Relaxed structures: MnZrO3

A uniaxial stress strained MnZrO3 along [1-100]. Positive strain is tensile. The atoms and the rest of the lattice relaxed, so that the only stress is the imposed one.

MnZrO3 (R-3), -1.6% uniaxial strain along [1-100], spin-polarized, relaxed in PBEsol (VASP):
{"group": "P-1", "cell": {"a": 5.34, "b": 5.341, "c": 5.679, "alpha": 61.99, "beta": 62.25, "gamma": 61.2}, "sites": [["Mn", "2i", 0.3611, 0.3556, 0.9222], ["O", "2i", 0.0483, 0.4501, 0.7411], ["O", "2i", 0.2379, 0.9541, 0.2559], ["O", "2i", 0.4459, 0.761, 0.7426], ["Zr", "2i", 0.1469, 0.1456, 0.5658]]}

MnZrO3 (R-3), -0.8% uniaxial strain along [1-100], spin-polarized, relaxed in PBEsol (VASP):
{"group": "P-1", "cell": {"a": 5.367, "b": 5.368, "c": 5.678, "alpha": 118.21, "beta": 90.36, "gamma": 119.4}, "sites": [["Mn", "2i", 0.3606, 0.7212, 0.0788], ["O", "2i", 0.0481, 0.8093, 0.2582], ["O", "2i", 0.238, 0.7901, 0.7434], ["O", "2i", 0.4469, 0.496, 0.2574], ["Zr", "2i", 0.1458, 0.289, 0.4341]]}

MnZrO3 (R-3), +0.8% uniaxial strain along [1-100], spin-polarized, relaxed in PBEsol (VASP):
{"group": "P-1", "cell": {"a": 5.372, "b": 5.421, "c": 5.666, "alpha": 61.53, "beta": 61.82, "gamma": 60.3}, "sites": [["Mn", "2i", 0.3621, 0.3592, 0.9192], ["O", "2i", 0.049, 0.4476, 0.7417], ["O", "2i", 0.2377, 0.9538, 0.2573], ["O", "2i", 0.4467, 0.7623, 0.7435], ["Zr", "2i", 0.1444, 0.1462, 0.5658]]}

MnZrO3 (R-3), +1.6% uniaxial strain along [1-100], spin-polarized, relaxed in PBEsol (VASP):
{"group": "P-1", "cell": {"a": 5.35, "b": 5.448, "c": 5.656, "alpha": 61.42, "beta": 62.04, "gamma": 60.61}, "sites": [["Mn", "2i", 0.3646, 0.3582, 0.9182], ["O", "2i", 0.0506, 0.4473, 0.7406], ["O", "2i", 0.2371, 0.9553, 0.2572], ["O", "2i", 0.4458, 0.7627, 0.7445], ["Zr", "2i", 0.1442, 0.1476, 0.5657]]}

MnZrO3 (R-3), +1.6% uniaxial strain along [1-100], other dimensions held, spin-polarized, relaxed in PBEsol (VASP):
{"group": "P-1", "cell": {"a": 5.394, "b": 5.459, "c": 5.684, "alpha": 61.55, "beta": 61.67, "gamma": 60.39}, "sites": [["Mn", "2i", 0.3595, 0.3597, 0.9184], ["O", "2i", 0.0473, 0.7644, 0.7431], ["O", "2i", 0.2373, 0.552, 0.2595], ["O", "2i", 0.4486, 0.0456, 0.7424], ["Zr", "2i", 0.1436, 0.1469, 0.565]]}
